Tetragonal Ca3Ag2Al from first principles

Ca3Ag2Al was derived from Ca3Ag2Ga (P4/mmm) by replacing Ga by Al.

The geometry is from r2SCAN (our DFT code, 500 eV cutoff) under symmetry constraints. Values from the hybrid HSE06 (our DFT code) follow a separate relaxation.

Computing times, on virtual CPUs of a shared AMD EPYC server
Method | k-points | One run
r2SCAN (our DFT code) | 10×10×3 | 35 s on 1 CPU
r2SCAN+SOC (our DFT code) | 10×10×3 | 72 s on 1 CPU
rMS-RPBEl (VASP) | 10×10×3 | not given
HSE06 (our DFT code) | 8×8×3 | 30 s on 4 CPUs
One run is the wall time to compute the 6-atom cell from scratch, at fixed geometry with those k-points, plus any analysis of its bands, orbitals and charges, which differs between methods.

A machine-learned potential finds that this structure, once disturbed, distorts and gains at least 6 meV per atom. The plasma energy is the unscreened one, from the bands' slopes on the Fermi surface, which was sampled on a fine grid of its own, and not on the k-mesh. It is not the plasmon's energy, which is shifted by transitions between bands. Among metals that have been measured, Drude fits to optical data mostly come within 10% of such values for simple and noble metals. They are up to about 40% lower for transition metals and their compounds, and lower still for strongly correlated ones. The mean over directions is a root mean square. The product ρλ of resistivity and mean free path follows from the Fermi surface alone, which was sampled on a fine grid of its own, and not on the k-mesh. It assumes one mean free path λ for all electrons, and gives neither ρ nor λ by itself. The smaller it is, the less resistivity a thin film's or wire's surfaces add. As a guide to real films it is rough: among metals that have been measured, fits to resistivity against thickness match it for some, and are larger for most, at times tenfold. The mean over directions is a harmonic one, and can be far from the value in any one direction: here the values in the basal plane and along c differ by a factor of up to 1.6. HSE06 tends to make a metal's bands too wide and its moments too large, so a GGA is often nearer to measurement.

data_Ca3Ag2Al
_symmetry_space_group_name_H-M 'P4/mmm'
_symmetry_Int_Tables_number 123
_cell_length_a 3.63
_cell_length_b 3.63
_cell_length_c 11.499
_cell_angle_alpha 90
_cell_angle_beta 90
_cell_angle_gamma 90
loop_
_atom_site_label
_atom_site_fract_x
_atom_site_fract_y
_atom_site_fract_z
Ca1 0 0 0
Ca2 0 0 0.3282
Al1 0.5 0.5 0.5
Ag1 0.5 0.5 0.1661

Formation energy (eV/atom): r2SCAN gives −0.256, HSE06 gives −0.230
Volume per atom (Å³): r2SCAN gives 25.26, HSE06 gives 26.22
Drude plasma energy (mean over directions), in eV: r2SCAN gives 5.32
Resistivity times mean free path, ρλ (mean over directions), in 10⁻¹⁶ Ω m²: r2SCAN gives 13.4

It has no band gap in r2SCAN. It has none in HSE06 either. LDA in the program VASP disagrees on the volume per atom, giving 23.19 Å³.

At 0 K, PBEsol in our DFT code finds no imaginary vibration at the zone centre, though the machine-learned potential MACE-MPA-0 finds it unstable, with imaginary vibration in a supercell of 24 atoms (down to 32i cm⁻¹).